Relaxed structures: In6P4SbAs

In In6P4SbAs, every In atom was replaced by Al or Ga. Each began in the structure of In6P4SbAs, and the atoms and the lattice relaxed within its symmetry.

Ga6P4SbAs (Pm), held on the lattice of In6P4SbAs, relaxed in PBEsol (VASP):
{"group": "Pm", "cell": {"a": 7.375, "b": 4.254, "c": 10.43, "beta": 90.05}, "sites": [["As", "1b", 0.4983, 0.5, 0.2414], ["Ga", "1a", 0.0028, 0, 0.0033], ["Ga", "1a", 0.3142, 0, 0.6722], ["Ga", "1a", 0.6752, 0, 0.3187], ["Ga", "1b", 0.1577, 0.5, 0.3358], ["Ga", "1b", 0.4973, 0.5, 0.9901], ["Ga", "1b", 0.8545, 0.5, 0.6812], ["P", "1a", 0.0016, 0, 0.2483], ["P", "1a", 0.3276, 0, 0.9135], ["P", "1b", 0.163, 0.5, 0.5874], ["P", "1b", 0.8392, 0.5, 0.922], ["Sb", "1a", 0.6687, 0, 0.5862]]}
